Relaxed structures: Gd2SeP

Biaxial strain was applied to Gd2SeP in the (0001) plane. Positive strain is tensile. Indices refer to the conventional cell of the ordered crystal (R-3m). On the cubic axes of the simpler crystal in which P and Se aren't told apart, (0001) is of the type {111}. The atoms and the rest of the lattice relaxed, so that the only stress is the imposed one.

Gd2SeP (R-3m), +0.5% biaxial strain in the (0001) plane, spin-polarized, relaxed in PBEsol (VASP):
{"group": "R-3m", "cell": {"a": 4.039, "c": 19.863}, "sites": [["Gd", "6c", 0, 0, 0.2555], ["P", "3a", 0, 0, 0], ["Se", "3b", 0, 0, 0.5]]}

Gd2SeP (R-3m), +1% biaxial strain in the (0001) plane, spin-polarized, relaxed in PBEsol (VASP):
{"group": "R-3m", "cell": {"a": 4.059, "c": 19.778}, "sites": [["Gd", "6c", 0, 0, 0.2555], ["P", "3a", 0, 0, 0], ["Se", "3b", 0, 0, 0.5]]}

Gd2SeP (R-3m), +1.5% biaxial strain in the (0001) plane, spin-polarized, relaxed in PBEsol (VASP):
{"group": "R-3m", "cell": {"a": 4.079, "c": 19.7}, "sites": [["Gd", "6c", 0, 0, 0.2554], ["P", "3a", 0, 0, 0], ["Se", "3b", 0, 0, 0.5]]}

Gd2SeP (R-3m), +1.5% biaxial strain in the (0001) plane, other dimensions held, spin-polarized, relaxed in PBEsol (VASP):
{"group": "R-3m", "cell": {"a": 4.079, "c": 19.956}, "sites": [["Gd", "6c", 0, 0, 0.2557], ["P", "3a", 0, 0, 0], ["Se", "3b", 0, 0, 0.5]]}
